Relaxed structures: TiCr2

The amount of Co in TiCr2 was varied, by putting it in place of one Cr atom in cells of 24 and 6 atoms. In each cell the atoms and the lattice relaxed.

Co substituting for Cr in TiCr2 (Fd-3m), 6.25% Co, relaxed in r2SCAN (our DFT code):
{"group": "R-3m", "cell": {"a": 9.606, "c": 11.852}, "sites": [["Co", "3a", 0, 0, 0], ["Cr", "9e", 0, 0.5, 0], ["Cr", "18g", 0, 0.2509, 0.5], ["Cr", "18h", 0.0828, 0.1656, 0.168], ["Ti", "6c", 0, 0, 0.3748], ["Ti", "18h", 0.0013, 0.5007, 0.6254]]}

Co substituting for Cr in TiCr2 (Fd-3m), 6.25% Co, relaxed in PBEsol (our DFT code):
{"group": "R-3m", "cell": {"a": 9.544, "c": 11.782}, "sites": [["Co", "3a", 0, 0, 0], ["Cr", "9e", 0, 0.5, 0], ["Cr", "18g", 0, 0.2508, 0.5], ["Cr", "18h", 0.0827, 0.1654, 0.1679], ["Ti", "6c", 0, 0, 0.375], ["Ti", "18h", 0.0013, 0.5006, 0.6254]]}

Co substituting for Cr in TiCr2 (Fd-3m), 6.25% Co, relaxed in r2SCAN+rVV10 (our DFT code):
{"group": "R-3m", "cell": {"a": 9.584, "c": 11.822}, "sites": [["Co", "3a", 0, 0, 0], ["Cr", "9e", 0, 0.5, 0], ["Cr", "18g", 0, 0.2509, 0.5], ["Cr", "18h", 0.0828, 0.1656, 0.168], ["Ti", "6c", 0, 0, 0.3748], ["Ti", "18h", 0.0014, 0.5007, 0.6254]]}

Co substituting for Cr in TiCr2 (Fd-3m), 6.25% Co, relaxed in TM (VASP):
{"group": "R-3m", "cell": {"a": 9.566, "c": 11.81}, "sites": [["Co", "3a", 0, 0, 0], ["Cr", "9e", 0, 0.5, 0], ["Cr", "18g", 0, 0.2508, 0.5], ["Cr", "18h", 0.0828, 0.1656, 0.1681], ["Ti", "6c", 0, 0, 0.3749], ["Ti", "18h", 0.0014, 0.5007, 0.6254]]}

Co substituting for Cr in TiCr2 (Fd-3m), 6.25% Co, relaxed in HSE06 (our DFT code):
{"group": "R-3m", "cell": {"a": 9.543, "c": 11.773}, "sites": [["Co", "3a", 0, 0, 0], ["Cr", "9e", 0, 0.5, 0], ["Cr", "18g", 0, 0.2511, 0.5], ["Cr", "18h", 0.083, 0.166, 0.1688], ["Ti", "6c", 0, 0, 0.3745], ["Ti", "18h", 0.0015, 0.5008, 0.6253]]}

Co substituting for Cr in TiCr2 (Fd-3m), 25% Co, relaxed in r2SCAN (our DFT code):
{"group": "R-3m", "cell": {"a": 4.693, "c": 12.135}, "sites": [["Co", "3b", 0, 0, 0.5], ["Cr", "9e", 0, 0.5, 0], ["Ti", "6c", 0, 0, 0.1266]]}

Co substituting for Cr in TiCr2 (Fd-3m), 25% Co, relaxed in PBEsol (our DFT code):
{"group": "R-3m", "cell": {"a": 4.666, "c": 12.062}, "sites": [["Co", "3b", 0, 0, 0.5], ["Cr", "9e", 0, 0.5, 0], ["Ti", "6c", 0, 0, 0.1266]]}

Co substituting for Cr in TiCr2 (Fd-3m), 25% Co, relaxed in LDA (GPAW):
{"group": "R-3m", "cell": {"a": 4.616, "c": 11.977}, "sites": [["Co", "3b", 0, 0, 0.5], ["Cr", "9e", 0, 0.5, 0], ["Ti", "6c", 0, 0, 0.1266]]}

Co substituting for Cr in TiCr2 (Fd-3m), 25% Co, relaxed in r2SCAN+rVV10 (our DFT code):
{"group": "R-3m", "cell": {"a": 4.681, "c": 12.104}, "sites": [["Co", "3b", 0, 0, 0.5], ["Cr", "9e", 0, 0.5, 0], ["Ti", "6c", 0, 0, 0.1266]]}

Co substituting for Cr in TiCr2 (Fd-3m), 25% Co, relaxed in TM (VASP):
{"group": "R-3m", "cell": {"a": 4.679, "c": 12.1}, "sites": [["Co", "3b", 0, 0, 0.5], ["Cr", "9e", 0, 0.5, 0], ["Ti", "6c", 0, 0, 0.1265]]}

Co substituting for Cr in TiCr2 (Fd-3m), 25% Co, relaxed in HSE06 (our DFT code):
{"group": "R-3m", "cell": {"a": 4.651, "c": 12.116}, "sites": [["Co", "3b", 0, 0, 0.5], ["Cr", "9e", 0, 0.5, 0], ["Ti", "6c", 0, 0, 0.1269]]}
